Crystal record: TaAsO5 (P4/nmm)

TaAsO5 was built from NbPO5 (P4/n) by replacing P by As, then replacing Nb by Ta.

How was it computed?
PBE: plane-wave DFT (GPAW), gave the structure
r2SCANh: hybrid DFT (VASP), at the PBE geometry
SevenNet-0: machine-learned potential, relaxed for itself
r2SCAN: meta-GGA DFT (VASP), at the PBE geometry

Computing times, on virtual CPUs of a shared server
Method | k-points | One run
PBE (GPAW) | 4×4×6 | 4.3 min on 2 CPUs
r2SCAN (VASP) | 4×4×6 | not given
r2SCANh (VASP) | 2×2×3 | not given
SevenNet-0 | n/a | under 1 s on 1 CPU
One run is the wall time to compute the 14-atom cell from scratch, at fixed geometry with those k-points, plus any analysis of its bands, orbitals and charges, which differs between methods.

The r2SCANh k-mesh misses a band edge, which was reached by a step of 0.13 eV along the PBE bands.

Where are the atoms?
The crystal is tetragonal, P4/nmm (No. 129, origin choice 1), with a = 6.827 Å, c = 3.983 Å. Its sites are O 2c (0, 1/2, 0.230), 8i (0.207, 0, 0.259); As 2b (0, 0, 1/2); Ta 2c (1/2, 0, 0.240). Ta has 6 O at 1.87 to 2.11 Å; As has 4 O at 1.71 Å.

What does the calculation predict?
Band gap (eV): PBE gives 3.49, r2SCANh gives 4.79, r2SCAN gives 3.95
Formation energy (eV/atom): PBE gives −1.948, SevenNet-0 gives −2.041
Volume per atom (Å³): PBE gives 13.26, SevenNet-0 gives 13.31
Bulk modulus (GPa): SevenNet-0 gives 119
Harmonic-mean electron mass (m_e): r2SCAN gives 0.843
Shear modulus (GPa): SevenNet-0 gives 56

In PBE the gap is indirect; the valence edge is mainly O p.

What is known of its stability?
At 0 K, PBE finds it unstable, with imaginary vibration at the zone centre (down to 30i cm⁻¹).